Relaxed structures: Ba2NiBiO6

In Ba2NiBiO6, a fraction x of the Ba atoms was replaced by Sr. Every composition used one cell of 20 atoms with 4 of these sites, and the atoms and the lattice relaxed.

Ba2NiBiO6 (I4/mmm), relaxed in r2SCAN (VASP):
{"group": "I4/mmm", "cell": {"a": 5.782, "c": 8.172}, "sites": [["Ba", "4d", 0, 0.5, 0.25], ["Bi", "2a", 0, 0, 0], ["Ni", "2b", 0, 0, 0.5], ["O", "4e", 0, 0, 0.2623], ["O", "8h", 0.2378, 0.2378, 0.5]]}

Ba2NiBiO6 (I4/mmm), relaxed in PBEsol (VASP):
{"group": "I4/mmm", "cell": {"a": 5.755, "c": 8.139}, "sites": [["Ba", "4d", 0, 0.5, 0.25], ["Bi", "2a", 0, 0, 0], ["Ni", "2b", 0, 0, 0.5], ["O", "4e", 0, 0, 0.2634], ["O", "8h", 0.2363, 0.2363, 0.5]]}

Ba3SrNi2Bi2O12 (P-4m2), relaxed in PBEsol (VASP):
{"group": "P-4m2", "cell": {"a": 5.729, "c": 8.094}, "sites": [["Ba", "1a", 0, 0, 0], ["Ba", "1b", 0.5, 0.5, 0], ["Ba", "1c", 0.5, 0.5, 0.5], ["Bi", "2g", 0, 0.5, 0.2513], ["Ni", "2g", 0, 0.5, 0.7488], ["O", "2g", 0, 0.5, 0.5129], ["O", "2g", 0, 0.5, 0.9859], ["O", "8l", 0.2328, 0.2598, 0.7447], ["Sr", "1d", 0, 0, 0.5]]}

BaSrNiBiO6 (I-4m2), relaxed in r2SCAN (VASP):
{"group": "I-4m2", "cell": {"a": 5.722, "c": 8.09}, "sites": [["Ba", "2d", 0, 0.5, 0.75], ["Bi", "2a", 0, 0, 0], ["Ni", "2b", 0, 0, 0.5], ["O", "4e", 0, 0, 0.2621], ["O", "8g", 0.2377, 0.2377, 0.5], ["Sr", "2c", 0, 0.5, 0.25]]}

BaSrNiBiO6 (I-4m2), relaxed in PBEsol (VASP):
{"group": "I-4m2", "cell": {"a": 5.701, "c": 8.061}, "sites": [["Ba", "2d", 0, 0.5, 0.75], ["Bi", "2a", 0, 0, 0], ["Ni", "2b", 0, 0, 0.5], ["O", "4e", 0, 0, 0.2631], ["O", "8g", 0.2366, 0.2366, 0.5], ["Sr", "2c", 0, 0.5, 0.25]]}

BaSr3Ni2Bi2O12 (P-4m2), unstable to distortion according to a learned potential, relaxed in PBEsol (VASP):
{"group": "P-4m2", "cell": {"a": 5.672, "c": 8.013}, "sites": [["Ba", "1c", 0.5, 0.5, 0.5], ["Bi", "2g", 0, 0.5, 0.2488], ["Ni", "2g", 0, 0.5, 0.7513], ["O", "2g", 0, 0.5, 0.5137], ["O", "2g", 0, 0.5, 0.9873], ["O", "8l", 0.2334, 0.2599, 0.7555], ["Sr", "1a", 0, 0, 0], ["Sr", "1b", 0.5, 0.5, 0], ["Sr", "1d", 0, 0, 0.5]]}

Sr2NiBiO6 (I4/mmm), relaxed in r2SCAN (VASP):
{"group": "I4/mmm", "cell": {"a": 5.656, "c": 8.006}, "sites": [["Bi", "2a", 0, 0, 0], ["Ni", "2b", 0, 0, 0.5], ["O", "4e", 0, 0, 0.2618], ["O", "8h", 0.2375, 0.2375, 0.5], ["Sr", "4d", 0, 0.5, 0.25]]}

Sr2NiBiO6 (I4/mmm), relaxed in PBEsol (VASP):
{"group": "I4/mmm", "cell": {"a": 5.643, "c": 7.977}, "sites": [["Bi", "2a", 0, 0, 0], ["Ni", "2b", 0, 0, 0.5], ["O", "4e", 0, 0, 0.263], ["O", "8h", 0.2368, 0.2368, 0.5], ["Sr", "4d", 0, 0.5, 0.25]]}
